Tetragonal Cs2RuO2Cl4 from first principles

The starting structure is a calculated one from the Alexandria database (agm002231677).

Our DFT code relaxed the cell in r2SCAN, with our DFT code's soft PAW datasets, plane waves to 500 eV, Gaussian smearing of 0.02 eV. That geometry also served for G0W0@r2SCAN (VASP). A copy was also relaxed with PBEsol (our DFT code).

Computing times, on virtual CPUs of a shared AMD EPYC server
Method | k-points | One run
r2SCAN (our DFT code) | 5×5×5 | 53 s on 1 CPU
PBEsol (our DFT code) | 5×5×5 | 35 s on 1 CPU
r2SCAN+D3(BJ) (our DFT code) | 5×5×5 | 25 s on 1 CPU
TASK (VASP) | 5×5×5 | not given
HSE06 (our DFT code) | 3×3×3 | 45 s on 1 CPU
DD-RSH-CAM (our DFT code) | 3×3×3 | 77 s on 1 CPU
G0W0@r2SCAN (VASP) | 2×2×2 | not given
evGW@r2SCAN (VASP) | 2×2×2 | not given
One run is the wall time to compute the 9-atom cell from scratch, at fixed geometry with those k-points, plus any analysis of its bands, orbitals and charges, which differs between methods. One run of DD-RSH-CAM (our DFT code) leaves out the run for its permittivity.

The G0W0@r2SCAN gap is rough, as its basis and k-mesh aren't fully converged.

The crystal is tetragonal (I4/mmm). Its primitive cell in extended XYZ format, in Å:
9
Lattice="-3.6448 3.6448 4.9588 3.6448 -3.6448 4.9588 3.6448 3.6448 -4.9588" pbc="T T T"
O 0 0 1.712
O 0 0 8.205
Cl 1.707 1.707 0
Cl 1.938 1.938 4.959
Cl 1.938 -1.938 4.959
Cl -1.938 1.938 4.959
Ru 0 0 0
Cs 0 3.645 2.479
Cs 3.645 0 2.479

Property | r2SCAN | G0W0@r2SCAN | PBEsol
Band gap (eV) | 1.69 | 4.34 | 1.34
Formation energy (eV/atom) | −1.461 | n/a | −1.325
Volume per atom (Å³) | 29.28 | n/a | 28.34
Harmonic-mean hole mass (m_e) | 3.55 | n/a | 3.35

In r2SCAN the gap is direct; the valence edge is mainly Cl p and Ru d; the conduction edge is mainly O p and Ru d. evGW@r2SCAN tends to overestimate gaps. The self-consistent evGW@r2SCAN in the program VASP gives a band gap of 5.23 eV. The machine-learned potential MACE-MPA-0 disagrees on the volume per atom, giving 33.30 Å³. Local-orbital LDA in the program SIESTA disagrees on the volume per atom, giving 24.79 Å³. PBEsol+DMFT in the program w2dynamics has no result, as its self-consistent loop didn't settle.

At 0 K, r2SCAN finds it unstable, with imaginary vibration at the zone centre (down to 117i cm⁻¹).